Tetragonal TaWMo2Si8 from first principles

This crystal was derived from VWMo2Si8 (I-4m2; itself made from WSi2 by substitution) by replacing V by Ta.

GPAW relaxed the cell in PBE, with GPAW's PBE PAW data sets, plane waves to 550 eV, Gaussian smearing of 0.1 eV. A copy was also relaxed with the machine-learned potential PET-OMAD-S and AM05 (VASP).

Computing times, on virtual CPUs of a shared server
Method | k-points | One run
PBE (GPAW) | 7×7×7 | 1.9 min on 8 CPUs
AM05 (VASP) | 7×7×7 | not given
SCAN (VASP) | 7×7×7 | not given
PET-OMAD-S | n/a | under 1 s on 1 CPU
One run is the wall time to compute the 12-atom cell from scratch, at fixed geometry with those k-points, plus any analysis of its bands, orbitals and charges, which differs between methods.

The density of states is a broadened average over interpolated bands, and can be 20% or more from the value at the Fermi level itself.

Tetragonal, I-4m2 (No. 119), with a = 4.580 Å, c = 15.940 Å
Si 4e (0, 0, 0.1661), 4e (0, 0, 0.3335), 4f (0, 1/2, 0.0824), 4f (1/2, 0, 0.0822)
Ta 2d (1/2, 0, 1/4)
Mo 2a (0, 0, 0), 2c (0, 1/2, 1/4)
W 2b (0, 0, 1/2)

At 0 K, PET-OMAD-S finds no imaginary vibration in a supercell of 48 atoms.

Formation energy (eV/atom): PBE gives −0.417, PET-OMAD-S gives −0.525, AM05 gives −0.587
Volume per atom (Å³): PBE gives 13.93, PET-OMAD-S gives 13.58, AM05 gives 13.46
Bulk modulus (GPa): PET-OMAD-S gives 198
Density of states within 0.4 eV of E_F (states/eV per atom): PBE gives 0.25, AM05 gives 0.23

It has no band gap in PBE, and the states at the Fermi level are mainly Mo d and Ta d.